Relaxed structures: AgMnBr3

One point defect at a time was put into AgMnBr3: Br vacancy (site 2 of 2); Ag vacancy; Mn-on-Ag antisite. The perfect cell has 30 atoms. Its lattice was held, and the atoms relaxed.

A neutral Br vacancy (site 2 of 2) in AgMnBr3 (C2/m), 30-atom cell, spin-polarized, relaxed in PBEsol:
29
Lattice="-0.9639 -5.9872 -6.2775 -0.9639 5.9872 -6.2775 9.3766 0 -6.2659" pbc="T T T"
Ag 7.592 0.129 -17.722
Ag 4.995 0.073 -14.328
Br 7.608 0.02 -14.006
Br 7.17 3.825 -13.973
Br 7.13 -3.68 -13.917
Br 0.703 0.06 -13.923
Mn 5.006 4.023 -12.456
Mn 4.875 -4.018 -12.438
Mn 1.721 1.985 -12.367
Mn 8.169 -1.86 -12.343
Ag 4.988 0.038 -11.43
Br 6.256 2.233 -10.974
Br 5.976 -5.954 -10.884
Br 6.113 -2.241 -10.852
Br -0.643 -2.149 -10.91
Br 2.417 -0.112 -10.851
Br 2.931 3.703 -10.85
Ag 2.331 -0.309 -8.159
Br 4.614 -3.687 -7.743
Br 5.056 -0.017 -7.671
Br 1.181 2.163 -7.7
Br 4.674 3.829 -7.62
Mn -0.935 2.112 -6.182
Mn 2.443 3.861 -6.205
Ag 2.317 -0.386 -5.471
Br 0.405 -3.553 -4.967
Br 3.607 1.969 -4.786
Br -0.151 0.079 -4.578
Ag 0.049 0.094 -1.774

A neutral Ag vacancy in AgMnBr3 (C2/m), 30-atom cell, spin-polarized, relaxed in PBEsol:
29
Lattice="-0.9639 -5.9872 -6.2775 -0.9639 5.9872 -6.2775 9.3766 0 -6.2659" pbc="T T T"
Ag 4.976 0 -14.541
Br 0.509 0 -14.155
Br 7.55 0 -14.081
Br 7.182 -3.851 -14.018
Br 7.182 3.851 -14.018
Mn 5.018 -3.983 -12.576
Mn 5.018 3.983 -12.576
Ag 4.932 0 -11.623
Br 2.812 -3.766 -11.119
Br 6.234 -2.192 -11.083
Br 2.365 0 -11.139
Br 6.234 2.192 -11.083
Br 2.812 3.766 -11.119
Br 4.638 -3.767 -7.803
Br 1.216 -2.193 -7.839
Br 5.085 0 -7.783
Br 1.216 2.193 -7.839
Br 4.638 3.767 -7.803
Ag 2.518 0 -7.303
Mn 2.432 -3.984 -6.347
Mn -0.963 -2.04 -6.328
Mn -0.963 2.04 -6.328
Mn 2.432 3.984 -6.347
Br 0.267 -3.852 -4.905
Br 0.267 3.852 -4.905
Br -0.101 0 -4.841
Br 6.942 0 -4.769
Ag 2.475 0 -4.386
Ag 0.001 0 -0.053

A neutral Mn-on-Ag antisite in AgMnBr3 (C2/m), 30-atom cell, spin-polarized, relaxed in PBEsol:
30
Lattice="-0.9639 -5.9872 -6.2775 -0.9639 5.9872 -6.2775 9.3766 0 -6.2659" pbc="T T T"
Mn 7.431 0 -17.038
Br 7.511 0 -14.305
Br 7.137 -3.768 -14.161
Br 0.635 0 -14.2
Br 7.137 3.768 -14.161
Ag 4.983 0 -13.477
Br 2.815 -3.759 -11.148
Br 6.25 -2.185 -11.145
Br 2.352 0 -11.093
Br 6.25 2.185 -11.145
Br 2.815 3.759 -11.148
Ag 4.92 0 -10.619
Br 4.684 -3.809 -7.903
Br 1.224 -2.241 -7.851
Br 1.224 2.241 -7.851
Br 4.684 3.809 -7.903
Br 5.012 0 -7.846
Ag 2.426 0 -7.308
Mn 2.544 -3.986 -6.392
Mn 5.953 -2.083 -6.395
Mn -0.976 -2.01 -6.425
Mn -0.976 2.01 -6.425
Mn 5.953 2.083 -6.395
Mn 2.544 3.986 -6.392
Br -0.108 0 -4.911
Br 0.264 -3.85 -4.842
Br 6.88 0 -4.818
Br 0.264 3.85 -4.842
Ag 2.472 0 -4.436
Ag -0.017 0 -0.92
